Relaxed structures: SrMg2Rh2

One point defect at a time was put into SrMg2Rh2: Sr-on-Mg antisite; Sr vacancy. The perfect cell has 30 atoms. Its lattice was held, and the atoms relaxed.

SrMg2Rh2 (P4/mbm), relaxed in PBEsol:
{"group": "P4/mbm", "cell": {"a": 7.751, "c": 3.076}, "sites": [["Mg", "4h", 0.1352, 0.6352, 0.5], ["Rh", "4g", 0.1555, 0.3445, 0], ["Sr", "2a", 0, 0, 0]]}

A neutral Sr-on-Mg antisite in SrMg2Rh2 (P4/mbm), 30-atom cell, relaxed in r2SCAN:
{"group": "Amm2", "cell": {"a": 9.298, "b": 11.026, "c": 11.026}, "sites": [["Mg", "2a", 0, 0, 0.3606], ["Mg", "4c", 0.3348, 0, 0.3645], ["Mg", "4c", 0.3415, 0, 0.6312], ["Mg", "4d", 0, 0.1338, 0.9966], ["Mg", "8f", 0.3379, 0.1342, 0.0043], ["Rh", "2b", 0.5, 0, 0.16], ["Rh", "2b", 0.5, 0, 0.8447], ["Rh", "4c", 0.165, 0, 0.1537], ["Rh", "4c", 0.1883, 0, 0.8538], ["Rh", "4e", 0.5, 0.1569, 0.499], ["Rh", "8f", 0.175, 0.1615, 0.4936], ["Sr", "2a", 0, 0, 0.6425], ["Sr", "4e", 0.5, 0.2472, 0.7528], ["Sr", "8f", 0.1707, 0.2444, 0.2493]]}

A neutral Sr-on-Mg antisite in SrMg2Rh2 (P4/mbm), 30-atom cell, relaxed in PBEsol:
{"group": "Amm2", "cell": {"a": 9.227, "b": 10.962, "c": 10.962}, "sites": [["Mg", "2a", 0, 0, 0.3605], ["Mg", "4c", 0.3346, 0, 0.3629], ["Mg", "4c", 0.3405, 0, 0.6329], ["Mg", "4d", 0, 0.1353, 0.9961], ["Mg", "8f", 0.3377, 0.1358, 0.0044], ["Rh", "2b", 0.5, 0, 0.1593], ["Rh", "2b", 0.5, 0, 0.8455], ["Rh", "4c", 0.1645, 0, 0.1528], ["Rh", "4c", 0.1876, 0, 0.8538], ["Rh", "4e", 0.5, 0.156, 0.499], ["Rh", "8f", 0.1743, 0.1601, 0.4939], ["Sr", "2a", 0, 0, 0.6435], ["Sr", "4e", 0.5, 0.247, 0.7529], ["Sr", "8f", 0.1704, 0.2444, 0.2492]]}

A neutral Sr vacancy in SrMg2Rh2 (P4/mbm), 30-atom cell, relaxed in r2SCAN:
{"group": "P4/m", "cell": {"a": 7.797, "c": 9.298}, "sites": [["Mg", "4k", 0.1289, 0.6569, 0.5], ["Mg", "8l", 0.138, 0.6319, 0.1626], ["Rh", "4j", 0.1503, 0.3401, 0], ["Rh", "8l", 0.1532, 0.3548, 0.3322], ["Sr", "1c", 0.5, 0.5, 0], ["Sr", "2g", 0, 0, 0.2519], ["Sr", "2h", 0.5, 0.5, 0.3371]]}

A neutral Sr vacancy in SrMg2Rh2 (P4/mbm), 30-atom cell, relaxed in PBEsol:
{"group": "P4/m", "cell": {"a": 7.751, "c": 9.227}, "sites": [["Mg", "4k", 0.1312, 0.6588, 0.5], ["Mg", "8l", 0.1403, 0.634, 0.1627], ["Rh", "4j", 0.1493, 0.3412, 0], ["Rh", "8l", 0.1519, 0.3562, 0.332], ["Sr", "1c", 0.5, 0.5, 0], ["Sr", "2g", 0, 0, 0.2524], ["Sr", "2h", 0.5, 0.5, 0.3371]]}
